Computed properties of Mo3Au5 (Pmm2)

Mo3Au5 was built from Mo3Pd5 (Pmm2) by replacing Pd by Au.

The geometry is from r2SCAN (our DFT code, 500 eV cutoff) under symmetry constraints. Values from the hybrid HSE06 (our DFT code), PBEsol (our DFT code) and the machine-learned potential PET-OMat-S follow a separate relaxation.

Computing times, on virtual CPUs of a shared AMD EPYC server
Method | k-points | One run
r2SCAN (our DFT code) | 10×7×7 | 2.9 min on 1 CPU
r2SCAN (VASP) | 10×7×7 | not given
PBEsol (our DFT code) | 10×7×7 | 2.1 min on 1 CPU
r2SCAN-L (VASP) | 10×7×7 | not given
r2SCAN (our DFT code, second run) | 10×7×7 | 87 s on 1 CPU
HSE06 (our DFT code) | 8×6×6 | 3.7 min on 8 CPUs
PET-OMat-S | n/a | under 1 s on 1 CPU
One run is the wall time to compute the 8-atom cell from scratch, at fixed geometry with those k-points, plus any analysis of its bands, orbitals and charges, which differs between methods.

HSE06 tends to make a metal's bands too wide and its moments too large, so a GGA is often nearer to measurement. The density of states is a broadened average over interpolated bands, and can be 20% or more from the value at the Fermi level itself.

data_Mo3Au5
_symmetry_space_group_name_H-M 'Pmm2'
_symmetry_Int_Tables_number 25
_cell_length_a 3.695
_cell_length_b 6.077
_cell_length_c 6.026
_cell_angle_alpha 90
_cell_angle_beta 90
_cell_angle_gamma 90
loop_
_atom_site_label
_atom_site_fract_x
_atom_site_fract_y
_atom_site_fract_z
Mo1 0 0 0.0203
Mo2 0.5 0.2095 0.2418
Au1 0 0 0.5241
Au2 0 0.5 0.0235
Au3 0 0.5 0.4859
Au4 0.5 0.2571 0.7581

Property | r2SCAN | HSE06 | PBEsol | PET-OMat-S
Formation energy (eV/atom) | 0.162 | 0.208 | 0.138 | 0.156
Volume per atom (Å³) | 16.92 | 16.82 | 16.43 | 17.22
Bulk modulus (GPa) | n/a | n/a | n/a | 151
Density of states at E_F (states/eV per atom) | 0.45 | 0.33 | 0.52 | n/a

It has no band gap in r2SCAN, and the states at the Fermi level are mainly Mo d. It has none in HSE06 either. The force field EAM has no result, as it relaxes the crystal to another structure.

At 0 K, PET-OMat-S finds no imaginary vibration in a supercell of 64 atoms. In r2SCAN it is unstable against its elements.